Crystal record: K2NaAs (F-43m)

This crystal was modelled from K2NaSb (F-43m) by replacing Sb by As.

r2SCAN: meta-GGA DFT (VASP), gave the structure
PBEsol: plane-wave DFT (Quantum ESPRESSO), relaxed for itself

Computing times, on virtual CPUs of a shared Intel Xeon server
Method | k-points | One run
r2SCAN (VASP) | 6×6×6 | not given
PBEsol (Quantum ESPRESSO) | 6×6×6 | 2.6 min on 1 CPU
r2SCAN+D3(BJ) (GPAW) | 6×6×6 | not given
mBEEF (VASP) | 6×6×6 | not given
HSE06 (VASP) | 3×3×3 | not given
PBE0-1/3 (VASP) | 3×3×3 | not given
RPA@r2SCAN (VASP) | n/a | not given
One run is the wall time to compute the 4-atom cell from scratch, at fixed geometry with those k-points, plus any analysis of its bands, orbitals and charges, which differs between methods. The RPA's time for a cell covers about twenty starts of its program, on the primitive cell and several k-meshes, which count as one run.

A mobility here is the drift mobility that phonons alone allow, with no impurities, defects or alloy disorder; a Hall mobility can be 0.6 to 2 times that. It is from the Boltzmann equation at the r2SCAN geometry, with bands fitted to a separate HSE06 run and spin–orbit coupling added. The phonons and couplings are PBEsol's, as the program for them takes no meta-GGA. The phonons are adjusted to match the speeds of sound and zone-centre vibrations of r2SCAN (VASP), and PBEsol's permittivity is lowered by a rule tuned to measured ones. In tests with r2SCAN the mobility was 0.7 to 1.2 times the highest measured one for the purest crystals (Si, Ge, GaAs and InP). Across 33 crystals this ratio was typically 1.3, as it was with PBEsol, and between 0.8 and 5 in four cases out of five. A change of under about 10% can be numerical.

{"space_group": "F-43m (No. 216)", "abc_angstrom": [7.7, 7.7, 7.7], "angles": [90, 90, 90], "sites": [["Na", "4b", 0, 0, 0.5], ["K", "4a", 0, 0, 0], ["K", "4c", 0.25, 0.25, 0.25], ["As", "4d", 0.25, 0.25, 0.75]]}

Property | r2SCAN | PBEsol
Band gap (eV) | 1.19 | 0.61
Formation energy (eV/atom) | −0.461 | −0.316
Volume per atom (Å³) | 28.53 | 28.28
Electron mobility at 300 K (mean over directions), in cm²/(V s) | 265 | n/a

In r2SCAN the gap is direct; the valence edge is mainly As p; the conduction edge is mainly As s, K s and Na s. PBE0-1/3 typically makes a semiconductor's gap 1.1 eV too wide. The hybrid PBE0-1/3 in the program VASP disagrees on the band gap, giving 2.36 eV.

At 0 K, r2SCAN finds no imaginary vibration at the zone centre. The RPA's numerical error is about 5 meV per atom in a crystal with a clear gap and 15 in one without, or at times three times that, so it doesn't resolve smaller differences. In RPA@r2SCAN (VASP), at the r2SCAN geometry, this crystal's formation energy from the elements is −0.451 eV/atom.